Relaxed structures: Ti3Se4

Shear strain was applied to Ti3Se4 between [010] and [001]. The strain is the decrease of the right angle between them, in hundredths of a radian. Only the atoms relaxed in the strained cells.

Ti3Se4 (C2/m), spin-polarized, relaxed in PBEsol (VASP):
{"group": "C2/m", "cell": {"a": 13.38, "b": 3.47, "c": 6.382, "beta": 117.74}, "sites": [["Se", "4i", 0.1086, 0, 0.4476], ["Se", "4i", 0.1334, 0.5, 0.9604], ["Ti", "2a", 0, 0, 0], ["Ti", "4i", 0.2488, 0.5, 0.7054]]}

Ti3Se4 (C2/m), +1.2% shear strain between [010] and [001], spin-polarized, relaxed in PBEsol (VASP):
{"group": "P-1", "cell": {"a": 3.47, "b": 6.382, "c": 6.902, "alpha": 116.63, "beta": 104.24, "gamma": 90.69}, "sites": [["Se", "2i", 0.1081, 0.4475, 0.2172], ["Se", "2i", 0.3699, 0.0397, 0.7333], ["Ti", "1a", 0, 0, 0], ["Ti", "2i", 0.25, 0.2946, 0.5023]]}

Ti3Se4 (C2/m), +2.4% shear strain between [010] and [001], spin-polarized, relaxed in PBEsol (VASP):
{"group": "P-1", "cell": {"a": 3.47, "b": 6.383, "c": 6.893, "alpha": 116.47, "beta": 103.94, "gamma": 91.38}, "sites": [["Se", "2i", 0.1076, 0.4475, 0.2173], ["Se", "2i", 0.3733, 0.0397, 0.7334], ["Ti", "1a", 0, 0, 0], ["Ti", "2i", 0.2488, 0.2945, 0.5023]]}

Ti3Se4 (C2/m), +3.6% shear strain between [010] and [001], spin-polarized, relaxed in PBEsol (VASP):
{"group": "P-1", "cell": {"a": 3.471, "b": 6.383, "c": 6.883, "alpha": 116.32, "beta": 103.64, "gamma": 92.06}, "sites": [["Se", "2i", 0.1071, 0.4475, 0.2173], ["Se", "2i", 0.3766, 0.0398, 0.7335], ["Ti", "1a", 0, 0, 0], ["Ti", "2i", 0.2476, 0.2943, 0.5023]]}
